Computed properties of Sn3Si7 (Imm2)

This crystal was modelled from Ge3Si7 (Imm2; itself made from Si by substitution) by replacing Ge by Sn.

Method
Structure relaxed by PBEsol in the program GPAW. Also run on that structure: the hybrid HSE06@PBE (GPAW) and GLLB-SC (GPAW). Relaxed separately: the machine-learned potential SevenNet-0.

Computing times, on virtual CPUs of a shared server
Method | k-points | One run
PBEsol (GPAW) | 7×7×7 | 4.8 min on 8 CPUs
GLLB-SC (GPAW) | 7×7×7 | 14 min on 2 CPUs
HSE06@PBE (GPAW) | 4×4×4 | 17 min on 6 CPUs
SevenNet-0 | n/a | under 1 s on 1 CPU
One run is the wall time to compute the 10-atom cell from scratch, at fixed geometry with those k-points, plus any analysis of its bands, orbitals and charges, which differs between methods.

The HSE06@PBE k-mesh misses a band edge, which was reached by a step of 0.12 eV along the PBEsol bands.

Properties
Property | Method and value
Band gap (eV) | PBEsol gives 0.22, HSE06@PBE gives 0.82, GLLB-SC gives 0.60
Formation energy (eV/atom) | PBEsol gives 0.108, SevenNet-0 gives 0.118
Volume per atom (Å³) | PBEsol gives 23.89, SevenNet-0 gives 24.09
Bulk modulus (GPa) | SevenNet-0 gives 65
Harmonic-mean hole mass (m_e) | GLLB-SC gives 0.18

Stability
At 0 K, SevenNet-0 finds no imaginary vibration in a supercell of 80 atoms. In PBEsol it is unstable against its elements.

Structure
The crystal is orthorhombic, Imm2 (No. 44), with a = 4.069 Å, b = 20.332 Å, c = 5.776 Å. Its sites are Si 2b (0, 1/2, 0.271), 4d (0, 0.1001, 0.222), 4d (0, 0.4036, 0.500), 4d (0, 0.3087, 0.268); Sn 2a (0, 0, 0.499), 4d (0, 0.1999, 0.500).